Relaxed structures: YFe2Ge2

The amount of As in YFe2Ge2 was varied, by putting it in place of one Ge atom in cells of 25 and 10 atoms. In each cell the atoms and the lattice relaxed.

As substituting for Ge in YFe2Ge2 (I4/mmm), 10% As, spin-polarized, relaxed in PBEsol:
{"group": "I4", "cell": {"a": 8.858, "c": 9.843}, "sites": [["As", "2a", 0, 0, 0.5661], ["Fe", "4b", 0, 0.5, 0.4503], ["Fe", "8c", 0.0994, 0.7988, 0.949], ["Fe", "8c", 0.0999, 0.8012, 0.4515], ["Ge", "2a", 0, 0, 0.8326], ["Ge", "8c", 0.0989, 0.299, 0.3304], ["Ge", "8c", 0.1007, 0.2995, 0.0693], ["Y", "2a", 0, 0, 0.1989], ["Y", "8c", 0.0998, 0.2997, 0.7002]]}

As substituting for Ge in YFe2Ge2 (I4/mmm), 25% As, spin-polarized, relaxed in PBEsol:
10
Lattice="3.9687 3.9687 0 3.9662 -3.9662 0 -1.9843 -1.9843 -4.8901" pbc="T T T"
Y 1.984 1.984 -4.883
Ge 0 0 -3.615
Ge 3.967 0.001 -3.586
Fe 1.986 -3.954 -2.438
Fe 0.013 -1.98 -2.438
Fe 3.954 -1.986 -2.438
Fe 1.98 -0.013 -2.438
As 1.983 -1.983 -1.313
Ge 1.984 1.984 -1.291
Y 3.967 0.001 -0.009
